Relaxed structures: YCuAs2

Films of YCuAs2 with (100) faces were cut to different thicknesses. Each has the bulk's composition, and bare surfaces. Indices refer to the conventional cell of the ordered crystal (I4/mmm). The in-plane lattice was held at the bulk's, and all atoms relaxed.

YCuAs2 (I4/mmm), relaxed in PBEsol:
{"group": "I4/mmm", "cell": {"a": 3.855, "c": 19.506}, "sites": [["As", "4c", 0, 0.5, 0], ["As", "4e", 0, 0, 0.3296], ["Cu", "4d", 0, 0.5, 0.25], ["Y", "4e", 0, 0, 0.1193]]}

The (100) surface of YCuAs2 (I4/mmm), 3.9 Å film, relaxed in r2SCAN:
16
Lattice="19.9188 0 0 0 3.88 0 0 0 14.9274" pbc="T T F"
As 0 0 5.062
As 4.32 1.94 5.733
As 15.599 1.94 5.733
Y 2.443 0 6.476
Y 17.476 0 6.476
As 0 1.94 6.721
Cu 5.316 0 6.792
Cu 14.602 0 6.792
Cu 4.643 1.94 8.135
Cu 15.276 1.94 8.135
As 9.959 0 8.207
Y 7.516 1.94 8.452
Y 12.402 1.94 8.452
As 5.639 0 9.194
As 14.28 0 9.194
As 9.959 1.94 9.866

The (100) surface of YCuAs2 (I4/mmm), 3.9 Å film, relaxed in PBEsol:
16
Lattice="19.506 0 0 0 3.8547 0 0 0 14.9274" pbc="T T F"
As 0 0 5.274
As 4.265 1.927 5.751
As 15.241 1.927 5.751
Y 2.407 0 6.701
Y 17.099 0 6.701
Cu 5.286 0 6.773
Cu 14.22 0 6.773
As 0 1.927 6.926
As 9.753 0 8.002
Cu 4.467 1.927 8.154
Y 7.346 1.927 8.227
Y 12.16 1.927 8.227
Cu 15.039 1.927 8.154
As 5.488 0 9.176
As 14.018 0 9.176
As 9.753 1.927 9.653

The (100) surface of YCuAs2 (I4/mmm), 5.8 Å film, relaxed in r2SCAN:
24
Lattice="19.9188 0 0 0 3.88 0 0 0 16.8549" pbc="T T F"
As 9.959 0 6.005
As 3.959 1.94 6.194
As 15.96 1.94 6.194
Y 7.865 1.94 6.577
Y 12.054 1.94 6.577
As 0 0 6.739
Cu 5.104 0 6.831
Cu 14.814 0 6.831
Y 2.44 0 8.427
As 6.921 0 8.427
As 12.998 0 8.427
Y 17.479 0 8.427
As 0 1.94 8.427
Cu 4.956 1.94 8.427
As 9.959 1.94 8.427
Cu 14.963 1.94 8.427
Cu 5.104 0 10.024
Cu 14.814 0 10.024
As 0 0 10.116
Y 7.865 1.94 10.278
Y 12.054 1.94 10.278
As 3.959 1.94 10.661
As 15.96 1.94 10.661
As 9.959 0 10.85

The (100) surface of YCuAs2 (I4/mmm), 5.8 Å film, relaxed in PBEsol:
24
Lattice="19.506 0 0 0 3.8547 0 0 0 16.8549" pbc="T T F"
As 9.753 0 6.246
As 3.842 1.927 6.206
As 15.664 1.927 6.206
Y 7.568 1.927 6.59
Y 11.938 1.927 6.59
As 0 0 6.787
Cu 5.011 0 6.755
Cu 14.495 0 6.755
Y 2.483 0 8.427
As 6.732 0 8.427
As 12.774 0 8.427
Y 17.023 0 8.427
As 0 1.927 8.427
Cu 4.924 1.927 8.427
As 9.753 1.927 8.427
Cu 14.582 1.927 8.427
As 0 0 10.068
Cu 5.011 0 10.1
Cu 14.495 0 10.1
Y 7.568 1.927 10.265
Y 11.938 1.927 10.265
As 9.753 0 10.609
As 3.842 1.927 10.649
As 15.664 1.927 10.649

The (100) surface of YCuAs2 (I4/mmm), 7.7 Å film, relaxed in r2SCAN:
32
Lattice="19.9188 0 0 0 3.88 0 0 0 18.7823" pbc="T T F"
As 0 0 6.063
As 4.334 1.94 6.164
As 15.585 1.94 6.164
As 9.959 0 6.686
Cu 5.297 0 7.001
Cu 14.621 0 7.001
Y 7.745 1.94 7.014
Y 12.174 1.94 7.014
As 0 1.94 7.729
Y 2.413 0 7.812
Y 17.506 0 7.812
Cu 5.149 1.94 8.576
Cu 14.77 1.94 8.576
As 9.959 1.94 8.81
As 6.825 0 8.871
As 13.094 0 8.871
As 3.134 1.94 9.911
As 16.784 1.94 9.911
As 0 0 9.973
Cu 4.811 0 10.206
Cu 15.108 0 10.206
Y 7.546 1.94 10.97
Y 12.372 1.94 10.97
As 9.959 0 11.053
Y 2.214 0 11.768
Y 17.704 0 11.768
Cu 4.662 1.94 11.781
Cu 15.257 1.94 11.781
As 0 1.94 12.096
As 5.625 0 12.618
As 14.294 0 12.618
As 9.959 1.94 12.719

The (100) surface of YCuAs2 (I4/mmm), 7.7 Å film, relaxed in PBEsol:
32
Lattice="19.506 0 0 0 3.8547 0 0 0 18.7823" pbc="T T F"
As 0 0 6.128
As 4.22 1.927 6.174
As 15.286 1.927 6.174
As 9.753 0 6.713
Cu 5.209 0 6.98
Cu 14.297 0 6.98
Y 7.587 1.927 6.986
Y 11.919 1.927 6.986
As 0 1.927 7.807
Y 2.381 0 7.868
Y 17.125 0 7.868
Cu 5.042 1.927 8.576
Cu 14.464 1.927 8.576
As 9.753 1.927 8.84
As 6.705 0 8.851
As 12.801 0 8.851
As 0 0 9.943
As 3.048 1.927 9.932
As 16.458 1.927 9.932
Cu 4.711 0 10.206
Cu 14.795 0 10.206
Y 7.372 1.927 10.914
Y 12.134 1.927 10.914
As 9.753 0 10.976
Y 2.166 0 11.796
Y 17.34 0 11.796
Cu 4.544 1.927 11.802
Cu 14.962 1.927 11.802
As 0 1.927 12.069
As 5.533 0 12.608
As 13.973 0 12.608
As 9.753 1.927 12.655

The (100) surface of YCuAs2 (I4/mmm), 9.6 Å film, relaxed in r2SCAN:
40
Lattice="19.9188 0 0 0 3.88 0 0 0 20.7098" pbc="T T F"
As 9.959 0 6.246
As 3.926 1.94 6.273
As 15.993 1.94 6.273
As 0 0 6.606
Y 7.617 1.94 6.656
Y 12.301 1.94 6.656
Cu 5.06 0 6.774
Cu 14.859 0 6.774
Y 2.384 0 8.308
Y 17.534 0 8.308
As 0 1.94 8.308
As 9.959 1.94 8.292
As 6.68 0 8.492
As 13.239 0 8.492
Cu 5.015 1.94 8.539
Cu 14.904 1.94 8.539
As 0 0 10.355
Cu 4.969 0 10.355
As 9.959 0 10.355
Cu 14.95 0 10.355
As 3.368 1.94 10.355
Y 7.748 1.94 10.355
Y 12.171 1.94 10.355
As 16.55 1.94 10.355
As 6.68 0 12.218
As 13.239 0 12.218
Cu 5.015 1.94 12.171
Cu 14.904 1.94 12.171
Y 2.384 0 12.402
Y 17.534 0 12.402
As 0 1.94 12.402
As 9.959 1.94 12.418
Cu 5.06 0 13.936
Cu 14.859 0 13.936
As 0 0 14.104
Y 7.617 1.94 14.054
Y 12.301 1.94 14.054
As 3.926 1.94 14.437
As 15.993 1.94 14.437
As 9.959 0 14.464

The (100) surface of YCuAs2 (I4/mmm), 9.6 Å film, relaxed in PBEsol:
40
Lattice="19.506 0 0 0 3.8547 0 0 0 20.7098" pbc="T T F"
As 9.753 0 6.304
As 3.8 1.927 6.283
As 15.706 1.927 6.283
As 0 0 6.63
Y 7.455 1.927 6.659
Y 12.051 1.927 6.659
Cu 4.966 0 6.754
Cu 14.54 0 6.754
Y 2.368 0 8.33
Y 17.138 0 8.33
As 0 1.927 8.337
As 9.753 1.927 8.336
As 6.549 0 8.498
As 12.957 0 8.498
Cu 4.916 1.927 8.533
Cu 14.59 1.927 8.533
As 0 0 10.355
Cu 4.875 0 10.355
As 9.753 0 10.355
Cu 14.631 0 10.355
As 3.283 1.927 10.355
Y 7.551 1.927 10.355
Y 11.955 1.927 10.355
As 16.223 1.927 10.355
As 6.549 0 12.212
As 12.957 0 12.212
Cu 4.916 1.927 12.177
Cu 14.59 1.927 12.177
Y 2.368 0 12.38
Y 17.138 0 12.38
As 0 1.927 12.373
As 9.753 1.927 12.374
Cu 4.966 0 13.956
Cu 14.54 0 13.956
As 0 0 14.08
Y 7.455 1.927 14.05
Y 12.051 1.927 14.05
As 9.753 0 14.406
As 3.8 1.927 14.426
As 15.706 1.927 14.426
